Relaxed structures: NiSi2

In NiSi2, one Ni atom in 8 was replaced by Co or Cu. All runs used one cell of 24 atoms, in which the atoms and the lattice relaxed.

Co substituting for Ni in NiSi2 (Fm-3m), 1 in 8, relaxed in PBE (Quantum ESPRESSO):
{"group": "Fm-3m", "cell": {"a": 10.85}, "sites": [["Co", "4a", 0, 0, 0], ["Ni", "4b", 0, 0, 0.5], ["Ni", "24d", 0, 0.25, 0.25], ["Si", "32f", 0.1235, 0.1235, 0.1235], ["Si", "32f", 0.1256, 0.1256, 0.3744]]}

Cu substituting for Ni in NiSi2 (Fm-3m), 1 in 8, relaxed in PBE (Quantum ESPRESSO):
{"group": "Fm-3m", "cell": {"a": 10.951}, "sites": [["Cu", "4a", 0, 0, 0], ["Ni", "4b", 0, 0, 0.5], ["Ni", "24d", 0, 0.25, 0.25], ["Si", "32f", 0.1246, 0.1246, 0.3754], ["Si", "32f", 0.1272, 0.1272, 0.1272]]}
